Relaxed structures: MoIr

Films of MoIr were cut with (001), (100) or (110) faces. Each has the bulk's composition, and bare surfaces. The in-plane lattice was held at the bulk's, and all atoms relaxed.

The (001) surface of MoIr (Pmma), 9.7 Å film, relaxed in PBE (VASP):
8
Lattice="4.4561 0 0 0 2.7738 0 0 0 20.9953" pbc="T T F"
Ir 3.342 1.387 6.583
Mo 1.114 0 7.265
Mo 3.342 0 8.887
Ir 1.114 1.387 9.645
Ir 3.342 1.387 11.351
Mo 1.114 0 12.108
Mo 3.342 0 13.73
Ir 1.114 1.387 14.412

The (110) surface of MoIr (Pmma), 10.6 Å film, relaxed in PBE (VASP):
18
Lattice="5.2488 0 0 0 4.8468 0 0 0 22.4193" pbc="T T F"
Ir 1.677 3.247 6.632
Mo 4.287 4.035 6.693
Ir 4.962 1.531 7.63
Mo 2.352 0.875 7.694
Ir 3.176 3.269 8.868
Mo 0.553 4.012 8.858
Mo 3.872 0.826 10.003
Ir 1.262 1.585 10.026
Ir 4.61 3.27 11.21
Mo 1.986 4.039 11.21
Mo 0.1 0.826 12.416
Ir 2.71 1.585 12.393
Ir 0.795 3.269 13.551
Mo 3.419 4.012 13.561
Mo 1.619 0.875 14.725
Ir 4.258 1.531 14.789
Mo 4.933 4.035 15.727
Ir 2.295 3.247 15.788
